Tetragonal HfZrTi6Mn4 from first principles

This crystal was modelled from ZrTi3Mn2 (P4/mmm) by replacing 50% of the Zr by Hf in an ordered pattern.

Structure relaxed by r2SCAN in a DFT program. Relaxed separately: the hybrid HSE06, PBEsol and the machine-learned potential PET-OMat-S.

Computing times, on virtual CPUs of a shared AMD EPYC server
Method | k-points | One run
r2SCAN | 7×7×7 | 71 s on 1 CPU
PBEsol | 7×7×7 | 48 s on 1 CPU
r2SCAN (second run) | 7×7×7 | 51 s on 1 CPU
HISS | 7×7×7 | 73 s on 12 CPUs
HSE06 | 7×7×7 | 68 s on 12 CPUs
PET-OMat-S | n/a | under 1 s on 1 CPU
One run is the wall time to compute the 12-atom cell from scratch, at fixed geometry with those k-points, plus any analysis of its bands, orbitals and charges, which differs between methods.

The properties listed below are for a state with no moment on Mn. The formation energy's elemental references include antiferromagnetic fcc Mn. HSE06 tends to make a metal's bands too wide and its moments too large, so a GGA is often nearer to measurement. The density of states is a broadened average over interpolated bands, and can be 20% or more from the value at the Fermi level itself.

data_HfZrTi6Mn4
_symmetry_space_group_name_H-M 'I4/mmm'
_symmetry_Int_Tables_number 139
_cell_length_a 4.26
_cell_length_b 4.26
_cell_length_c 20.298
_cell_angle_alpha 90
_cell_angle_beta 90
_cell_angle_gamma 90
loop_
_atom_site_label
_atom_site_fract_x
_atom_site_fract_y
_atom_site_fract_z
Ti1 0 0.5 0.25
Ti2 0 0.5 0.1098
Mn1 0 0 0.1751
Mn2 0 0 0.325
Hf1 0 0 0
Zr1 0 0 0.5

Property | r2SCAN | HSE06 | PBEsol | PET-OMat-S
Formation energy (eV/atom) | −0.034 | 0.342 | −0.173 | −0.169
Volume per atom (Å³) | 15.35 | 15.39 | 14.85 | 15.46
Bulk modulus (GPa) | 143 | 144 | 149 | 124
Density of states within 0.4 eV of E_F (states/eV per atom) | 1.11 | 0.61 | 1.23 | n/a
Shear modulus (GPa) | 51 | 66 | n/a | 38
Debye temperature from elasticity (K) | 363 | 411 | n/a | 313

It has no band gap in r2SCAN, and the states at the Fermi level are mainly Mn d and Ti d. It has none in HISS or HSE06 either.

At 0 K, PBEsol finds no imaginary vibration at the zone centre.